Computed properties of PdNi6Co3Sn2 (P-3m1)

PdNi6Co3Sn2 was modelled from PdNi6Cu3Sn2 (P-3m1; itself made from Ni2CuSn by substitution) by replacing Cu by Au, then replacing Au by Co.

Method
VASP relaxed the cell in PBEsol, with PBE PAW potentials (Co, Ni, Pd, Sn_d), a 450 eV cutoff, Gaussian smearing of 0.1 eV. A copy was also relaxed with the machine-learned potential SevenNet-l3i5 and r2SCAN (VASP).

Computing times, on virtual CPUs of a shared Intel Xeon server
Method | k-points | One run
PBEsol (VASP) | 8×8×3 | not given
r2SCAN (VASP) | 8×8×3 | not given
rMS-RPBEl (VASP) | 8×8×3 | not given
SevenNet-l3i5 | n/a | 1.3 s on 1 CPU
PBEsol+DMFT (w2dynamics) | 10×10×4 | 21 min on 16 CPUs
One run is the wall time to compute the 12-atom cell from scratch, at fixed geometry with those k-points, plus any analysis of its bands, orbitals and charges, which differs between methods. DMFT's k-points and times are for primitive cells, which can have fewer atoms, and one run covers its bands and all the iterations of its loop.

A machine-learned potential finds that this structure, once disturbed, distorts and gains at least 62 meV per atom. The density of states is a broadened average over interpolated bands, and can be 20% or more from the value at the Fermi level itself. Bulk PdNi6Co3Sn2 was computed with parallel spins. At its relaxed geometry under PBEsol, one antiparallel start ends within 15 meV per magnetic atom, so the true order is left open.

Structure
data_PdNi6Co3Sn2
_symmetry_space_group_name_H-M 'P-3m1'
_symmetry_Int_Tables_number 164
_cell_length_a 4.104
_cell_length_b 4.104
_cell_length_c 10.101
_cell_angle_alpha 90
_cell_angle_beta 90
_cell_angle_gamma 120
loop_
_atom_site_label
_atom_site_fract_x
_atom_site_fract_y
_atom_site_fract_z
Ni1 0 0 0.2481
Ni2 0.6667 0.3333 0.4076
Ni3 0.3333 0.6667 0.0904
Co1 0.6667 0.3333 0.148
Co2 0 0 0.5
Pd1 0 0 0
Sn1 0.3333 0.6667 0.3393

Stability
At 0 K, SevenNet-l3i5 finds it unstable against strain. In PBEsol it is unstable against its elements.

Properties
Method | Formation energy (eV/atom) | Spin moment per atom (μB) | Volume per atom (Å³) | Density of states within 0.4 eV of E_F (states/eV per atom)
PBEsol | 0.030 | 0.49 | 12.28 | 1.38
SevenNet-l3i5 | 0.018 | n/a | 12.70 | n/a
r2SCAN | 0.027 | 0.62 | 12.66 | 0.82

It has no band gap in PBEsol, and the states at the Fermi level are mainly Co d and Ni d. Dynamical mean-field theory (PBEsol+DMFT in w2dynamics; U = 7.3 eV and J = 0.88 eV on Co d; U = 8.5 eV and J = 0.93 eV on Ni d; U = 5.1 eV and J = 0.7 eV on Pd d) describes the paramagnet at 600 K. Such results depend on U and J. The paramagnet is a metal whose carriers scatter off the localised d electrons of Co, so no mass enhancement is given. It has unscreened d moments of up to 1.7 μB.